Relaxed structures: Zn2SnSiO6

Biaxial strain was applied to Zn2SnSiO6 in the (11-20) plane. Positive strain is tensile. The atoms and the rest of the lattice relaxed, so that the only stress is the imposed one.

Zn2SnSiO6 (R3), relaxed in LDA (SIESTA):
{"group": "R3", "cell": {"a": 5.055, "c": 13.124}, "sites": [["O", "9b", 0.014, 0.6308, 0.7352], ["O", "9b", 0.0611, 0.3781, 0.5781], ["Si", "3a", 0, 0, 0.999], ["Sn", "3a", 0, 0, 0.5034], ["Zn", "3a", 0, 0, 0.2801], ["Zn", "3a", 0, 0, 0.7749]]}

Zn2SnSiO6 (R3), +1% biaxial strain in the (11-20) plane, relaxed in r2SCAN (VASP):
10
Lattice="3.8657 -2.6677 2.505 0.3297 -5.3438 -0.0106 3.8721 -2.6774 -2.5249" pbc="T T T"
O 4.457 -6.367 -1.73
O 4.295 -3.517 -1.028
O 2.01 -5.233 -0.62
Si 8.051 -10.661 -0.031
Zn 6.24 -8.279 -0.03
Sn 4.047 -5.353 -0.014
Zn 2.252 -2.993 0.005
O 5.991 -5.191 0.606
O 3.578 -7.017 1.071
O 3.429 -4.149 1.604

Zn2SnSiO6 (R3), +1% biaxial strain in the (11-20) plane, relaxed in PBEsol (VASP):
10
Lattice="3.8695 -2.6701 2.5082 0.3291 -5.3493 -0.01 3.8762 -2.6792 -2.5279" pbc="T T T"
O 4.46 -6.365 -1.742
O 4.302 -3.514 -1.022
O 2.011 -5.232 -0.627
Si 8.058 -10.67 -0.03
Zn 6.249 -8.289 -0.029
Sn 4.054 -5.363 -0.013
Zn 2.262 -3.009 0.004
O 6 -5.188 0.615
O 3.568 -7.027 1.073
O 3.424 -4.155 1.608

Zn2SnSiO6 (R3), +1% biaxial strain in the (11-20) plane, relaxed in LDA (SIESTA):
10
Lattice="3.8347 -2.6338 2.4972 0.3087 -5.3023 -0.0105 3.8415 -2.6433 -2.5177" pbc="T T T"
O 4.403 -6.284 -1.76
O 4.26 -3.461 -1.008
O 1.981 -5.17 -0.632
Si 7.977 -10.563 -0.032
Zn 6.187 -8.207 -0.03
Sn 4.023 -5.321 -0.013
Zn 2.242 -2.982 0.003
O 5.951 -5.101 0.624
O 3.497 -6.959 1.077
O 3.374 -4.108 1.6

Zn2SnSiO6 (R3), +2% biaxial strain in the (11-20) plane, relaxed in r2SCAN (VASP):
10
Lattice="3.901 -2.69 2.4768 0.3329 -5.3967 -0.02 3.9134 -2.708 -2.515" pbc="T T T"
O 4.504 -6.435 -1.73
O 4.338 -3.553 -1.033
O 2.028 -5.279 -0.627
Si 8.132 -10.76 -0.059
Zn 6.299 -8.369 -0.057
Sn 4.091 -5.404 -0.025
Zn 2.282 -3.043 0.008
O 6.049 -5.235 0.587
O 3.612 -7.085 1.042
O 3.453 -4.18 1.575

Zn2SnSiO6 (R3), +2% biaxial strain in the (11-20) plane, relaxed in PBEsol (VASP):
10
Lattice="3.905 -2.6923 2.4796 0.3324 -5.4023 -0.0196 3.9175 -2.71 -2.5177" pbc="T T T"
O 4.508 -6.434 -1.742
O 4.346 -3.55 -1.026
O 2.029 -5.278 -0.633
Si 8.139 -10.77 -0.058
Zn 6.308 -8.378 -0.057
Sn 4.098 -5.413 -0.024
Zn 2.289 -3.057 0.006
O 6.059 -5.233 0.595
O 3.603 -7.095 1.043
O 3.449 -4.187 1.58

Zn2SnSiO6 (R3), +2% biaxial strain in the (11-20) plane, relaxed in LDA (SIESTA):
10
Lattice="3.8697 -2.6555 2.4678 0.3117 -5.3548 -0.0205 3.8824 -2.6738 -2.5072" pbc="T T T"
O 4.448 -6.351 -1.761
O 4.303 -3.497 -1.012
O 1.998 -5.215 -0.638
Si 8.058 -10.661 -0.061
Zn 6.246 -8.297 -0.058
Sn 4.068 -5.37 -0.024
Zn 2.269 -3.031 0.006
O 6.01 -5.144 0.603
O 3.531 -7.027 1.044
O 3.398 -4.14 1.572

Zn2SnSiO6 (R3), +3% biaxial strain in the (11-20) plane, relaxed in r2SCAN (VASP):
10
Lattice="3.937 -2.7126 2.4501 0.3362 -5.4496 -0.0288 3.9541 -2.7384 -2.5044" pbc="T T T"
O 4.552 -6.502 -1.729
O 4.379 -3.588 -1.035
O 2.045 -5.324 -0.632
Si 8.214 -10.858 -0.085
Zn 6.357 -8.461 -0.081
Sn 4.135 -5.454 -0.035
Zn 2.312 -3.093 0.008
O 6.107 -5.276 0.569
O 3.648 -7.153 1.014
O 3.479 -4.214 1.55

Zn2SnSiO6 (R3), +3% biaxial strain in the (11-20) plane, relaxed in PBEsol (VASP):
10
Lattice="3.9404 -2.7145 2.451 0.3356 -5.4553 -0.0295 3.9587 -2.7408 -2.5077" pbc="T T T"
O 4.555 -6.501 -1.743
O 4.389 -3.586 -1.03
O 2.046 -5.324 -0.64
Si 8.221 -10.868 -0.088
Zn 6.366 -8.469 -0.084
Sn 4.143 -5.463 -0.036
Zn 2.318 -3.107 0.008
O 6.118 -5.277 0.576
O 3.638 -7.163 1.012
O 3.473 -4.219 1.551

Zn2SnSiO6 (R3), +3% biaxial strain in the (11-20) plane, relaxed in LDA (SIESTA):
10
Lattice="3.9048 -2.6774 2.4387 0.3148 -5.4073 -0.0303 3.9233 -2.7042 -2.4967" pbc="T T T"
O 4.494 -6.417 -1.763
O 4.346 -3.532 -1.015
O 2.015 -5.259 -0.644
Zn 6.305 -8.389 -0.085
Sn 4.113 -5.418 -0.035
Zn 2.296 -3.08 0.007
O 6.068 -5.187 0.583
O 3.566 -7.095 1.012
O 3.422 -4.172 1.545
Si 4.215 -8.054 2.406

Zn2SnSiO6 (R3), +3% biaxial strain in the (11-20) plane, other dimensions held, relaxed in r2SCAN (VASP):
10
Lattice="3.9455 -2.7255 2.5347 0.3362 -5.4496 0 3.9455 -2.7255 -2.5347" pbc="T T T"
O 4.548 -6.492 -1.72
O 4.371 -3.581 -1.027
O 2.044 -5.33 -0.615
Si 8.212 -10.866 0.001
Zn 6.358 -8.45 -0.015
Sn 4.132 -5.461 0.005
Zn 2.313 -3.075 0.018
O 6.11 -5.29 0.632
O 3.648 -7.154 1.103
O 3.489 -4.225 1.62

Zn2SnSiO6 (R3), +3% biaxial strain in the (11-20) plane, other dimensions held, relaxed in PBEsol (VASP):
10
Lattice="3.9496 -2.7276 2.5379 0.3356 -5.4553 0 3.9496 -2.7276 -2.5379" pbc="T T T"
O 4.551 -6.489 -1.735
O 4.379 -3.576 -1.021
O 2.045 -5.328 -0.623
Si 8.219 -10.875 0
Zn 6.369 -8.463 -0.013
Sn 4.14 -5.47 0.006
Zn 2.323 -3.091 0.017
O 6.12 -5.289 0.641
O 3.639 -7.165 1.103
O 3.483 -4.231 1.624

Zn2SnSiO6 (R3), +3% biaxial strain in the (11-20) plane, other dimensions held, relaxed in LDA (SIESTA):
10
Lattice="3.9141 -2.6908 2.5277 0.3148 -5.4073 0 3.9141 -2.6908 -2.5277" pbc="T T T"
O 4.49 -6.405 -1.754
O 4.336 -3.521 -1.006
O 2.014 -5.264 -0.627
Si 8.137 -10.766 0
Zn 6.311 -8.387 -0.011
Sn 4.108 -5.426 0.007
Zn 2.301 -3.063 0.016
O 6.069 -5.197 0.651
O 3.567 -7.095 1.106
O 3.431 -4.184 1.619
